Relaxed structures: TaRuCu4

In TaRuCu4, a fraction x of the Cu atoms was replaced by Pt. Every composition used one cell of 6 atoms with 4 of these sites, and the atoms and the lattice relaxed.

TaRuCu4 (F-43m), relaxed in PBEsol:
{"group": "F-43m", "cell": {"a": 6.675}, "sites": [["Cu", "16e", 0.1247, 0.1247, 0.6247], ["Ru", "4c", 0.25, 0.25, 0.25], ["Ta", "4a", 0, 0, 0]]}

TaRuCu2Pt2 (Imm2), relaxed in r2SCAN:
{"group": "Imm2", "cell": {"a": 4.667, "b": 5.27, "c": 7.016}, "sites": [["Cu", "4c", 0.2499, 0, 0.3794], ["Pt", "4d", 0, 0.251, 0.6281], ["Ru", "2b", 0, 0.5, 0.2607], ["Ta", "2a", 0, 0, 0.9742]]}

TaRuCuPt3 (R3m), unstable to distortion according to a learned potential, relaxed in r2SCAN:
{"group": "R3m", "cell": {"a": 5.235, "c": 11.547}, "sites": [["Cu", "3a", 0, 0, 0.6234], ["Pt", "9b", 0.0008, 0.5004, 0.1234], ["Ru", "3a", 0, 0, 0.2396], ["Ta", "3a", 0, 0, 0.0168]]}
